Computed properties of Ba4ZrTa3O12 (R-3m)

This crystal was modelled from Ba4ZrRu3O12 (R-3m) by replacing Ru by Ta.

Our DFT code relaxed the cell in r2SCAN, with our DFT code's soft PAW datasets, plane waves to 500 eV, Gaussian smearing of 0.1 eV. A copy was also relaxed with the machine-learned potential MACE-MPA-0.

Computing times, on virtual CPUs of a shared AMD EPYC server
Method | k-points | One run
r2SCAN (our DFT code) | 7×7×7 | 2.4 min on 1 CPU
r2SCAN (VASP) | 7×7×7 | not given
r2SCAN (our DFT code, second run) | 7×7×7 | 83 s on 1 CPU
HSE06 (our DFT code) | 7×7×7 | 49 s on 16 CPUs
MACE-MPA-0 | n/a | under 1 s on 1 CPU
One run is the wall time to compute the 20-atom cell from scratch, at fixed geometry with those k-points, plus any analysis of its bands, orbitals and charges, which differs between methods.

The density of states is a broadened average over interpolated bands, and can be 20% or more from the value at the Fermi level itself.

data_Ba4ZrTa3O12
_symmetry_space_group_name_H-M 'R-3m'
_symmetry_Int_Tables_number 166
_cell_length_a 5.983
_cell_length_b 5.983
_cell_length_c 28.645
_cell_angle_alpha 90
_cell_angle_beta 90
_cell_angle_gamma 120
loop_
_atom_site_label
_atom_site_fract_x
_atom_site_fract_y
_atom_site_fract_z
O1 0.0154 0.5077 0.1239
O2 0.1695 0.3389 0.0414
Zr1 0 0 0
Ta1 0 0 0.5
Ta2 0 0 0.4096
Ba1 0 0 0.1324
Ba2 0 0 0.2827

At 0 K, PBEsol in our DFT code finds it unstable, with imaginary vibration at the zone centre (down to 29i cm⁻¹).

Method | Formation energy (eV/atom) | Volume per atom (Å³) | Bulk modulus (GPa) | Density of states within 0.4 eV of E_F (states/eV per atom)
r2SCAN | −3.187 | 14.80 | n/a | 0.17
MACE-MPA-0 | −3.031 | 15.40 | 103 | n/a

It has no band gap in r2SCAN, and the states at the Fermi level are mainly Ta d and Zr d. It has none in HSE06 either.